Crystal record: TaW2ZrSeS7 (Pm)

TaW2ZrSeS7 was built from TaW2MoS8 (Pmm2; itself made from WS2 by substitution) by replacing Mo by Zr, then replacing 12.5% of the S by Se in an ordered pattern.

Method
Structure relaxed by r2SCAN+D3(BJ) in the program VASP. Relaxed separately: PBE+D3(BJ) (VASP).

Computing times, on virtual CPUs of a shared server
Method | k-points | One run
r2SCAN+D3(BJ) (VASP) | 9×3×5 | not given
r2SCAN+D3(BJ) (GPAW) | 9×3×5 | 3.3 min on 8 CPUs
PBE+D3(BJ) (VASP) | 9×3×5 | not given
r2SCAN+rVV10 (VASP) | 9×3×5 | not given
One run is the wall time to compute the 12-atom cell from scratch, at fixed geometry with those k-points, plus any analysis of its bands, orbitals and charges, which differs between methods.

The density of states is a broadened average over interpolated bands, and can be 20% or more from the value at the Fermi level itself. The formation energy's elemental references include the S8 molecule.

Structure
data_TaW2ZrSeS7
_symmetry_space_group_name_H-M 'Pm'
_symmetry_Int_Tables_number 6
_cell_length_a 5.776
_cell_length_b 3.3
_cell_length_c 12.396
_cell_angle_alpha 90
_cell_angle_beta 90.29
_cell_angle_gamma 90
loop_
_atom_site_label
_atom_site_fract_x
_atom_site_fract_y
_atom_site_fract_z
Se1 0.6555 0.5 0.6402
S1 0.8408 0 0.1269
S2 0.6503 0.5 0.365
S3 0.8385 0 0.8787
S4 0.1796 0 0.6174
S5 0.3312 0.5 0.1244
S6 0.1798 0 0.3721
S7 0.3286 0.5 0.881
Zr1 0.8179 0 0.4932
Ta1 0.6727 0.5 0.0028
W1 0.1651 0 0.0028
W2 0.34 0.5 0.4955

Stability
Its r2SCAN+D3(BJ) energy of mixing from TaW2ZrS8 and TaW2ZrSe8 in the Pmm2 structure is +7 meV/atom.

Properties
Formation energy (eV/atom): r2SCAN+D3(BJ) gives −1.095, PBE+D3(BJ) gives −1.019
Volume per atom (Å³): r2SCAN+D3(BJ) gives 19.69, PBE+D3(BJ) gives 19.01
Density of states within 0.4 eV of E_F (states/eV per atom): r2SCAN+D3(BJ) gives 0.40, PBE+D3(BJ) gives 0.49

It has no band gap in r2SCAN+D3(BJ).